Relaxed structures: In2GaP3

Films of In2GaP3 with (100) faces were cut to different thicknesses. Each has the bulk's composition, and bare surfaces. Indices refer to the conventional cell of the ordered crystal (I-4m2). The in-plane lattice was held at the bulk's, and all atoms relaxed.

In2GaP3 (I-4m2), relaxed in WC (SIESTA):
{"group": "I-4m2", "cell": {"a": 4.074, "c": 17.373}, "sites": [["Ga", "2b", 0, 0, 0.5], ["In", "4e", 0, 0, 0.1626], ["P", "2d", 0, 0.5, 0.75], ["P", "4f", 0, 0.5, 0.0745]]}

The (100) surface of In2GaP3 (I-4m2), 4.0 Å film, relaxed in WC (SIESTA):
12
Lattice="17.3729 0 0 0 4.0736 0 0 0 15.0228" pbc="T T F"
P 4.504 0 6.128
P 10.253 0 6.206
P 16.287 0 6.397
In 5.609 2.037 7.115
In 11.31 2.037 7.243
Ga 17.186 2.037 7.306
Ga 8.499 0 7.717
In 2.623 0 7.78
In 14.295 0 7.908
P 7.6 2.037 8.626
P 1.567 2.037 8.816
P 13.191 2.037 8.895

The (100) surface of In2GaP3 (I-4m2), 6.1 Å film, relaxed in WC (SIESTA):
18
Lattice="17.3729 0 0 0 4.0736 0 0 0 17.0457" pbc="T T F"
P 4.296 0 6.192
P 9.924 0 6.322
P 16.089 0 6.251
In 5.645 2.037 6.798
In 11.307 2.037 6.831
Ga 17.188 2.037 6.886
In 3.119 0 8.523
Ga 8.913 0 8.523
In 14.814 0 8.523
P 1.538 2.037 8.523
P 7.549 2.037 8.523
P 13.239 2.037 8.523
In 5.645 2.037 10.248
In 11.307 2.037 10.215
Ga 17.188 2.037 10.16
P 9.924 0 10.724
P 16.089 0 10.795
P 4.296 0 10.854

The (100) surface of In2GaP3 (I-4m2), 8.1 Å film, relaxed in WC (SIESTA):
24
Lattice="17.3729 0 0 0 4.0736 0 0 0 19.0685" pbc="T T F"
P 4.283 0 6.181
P 16.182 0 6.211
P 9.872 0 6.292
In 5.565 2.037 6.932
In 11.195 2.037 6.943
Ga 17.189 2.037 6.989
In 14.71 0 8.316
In 3.009 0 8.406
Ga 8.789 0 8.41
P 13.178 2.037 8.505
P 7.476 2.037 8.587
P 1.475 2.037 8.659
P 10.162 0 10.41
P 16.162 0 10.481
P 4.492 0 10.564
Ga 0.102 2.037 10.658
In 11.696 2.037 10.663
In 6.023 2.037 10.752
In 2.509 0 12.126
Ga 8.503 0 12.079
In 14.252 0 12.136
P 1.186 2.037 12.776
P 7.495 2.037 12.857
P 12.969 2.037 12.888
